Relaxed structures: SrPt2

Superlattices of SrPt2 and SrPd2 were built with (001) interfaces. Each has n planes of Pt and then n of Pd, and n was varied. Each stands free: its atoms and lattice relaxed, so the two kinds of layer share one in-plane lattice. The two pure crystals are given unstrained, in the same structure.

SrPdPt (Imma), 1 + 1 superlattice, relaxed in PBE (VASP):
{"group": "Imma", "cell": {"a": 5.546, "b": 5.621, "c": 7.918}, "sites": [["Pd", "4b", 0, 0, 0.5], ["Pt", "4d", 0.25, 0.25, 0.75], ["Sr", "4e", 0, 0.25, 0.1232]]}

SrPdPt (P-4m2), 2 + 2 superlattice, relaxed in PBE (VASP):
{"group": "P-4m2", "cell": {"a": 5.589, "c": 7.904}, "sites": [["Pd", "4j", 0, 0.2496, 0.374], ["Pt", "4k", 0.2488, 0.5, 0.124], ["Sr", "1a", 0, 0, 0], ["Sr", "1c", 0.5, 0.5, 0.5], ["Sr", "2g", 0, 0.5, 0.7519]]}
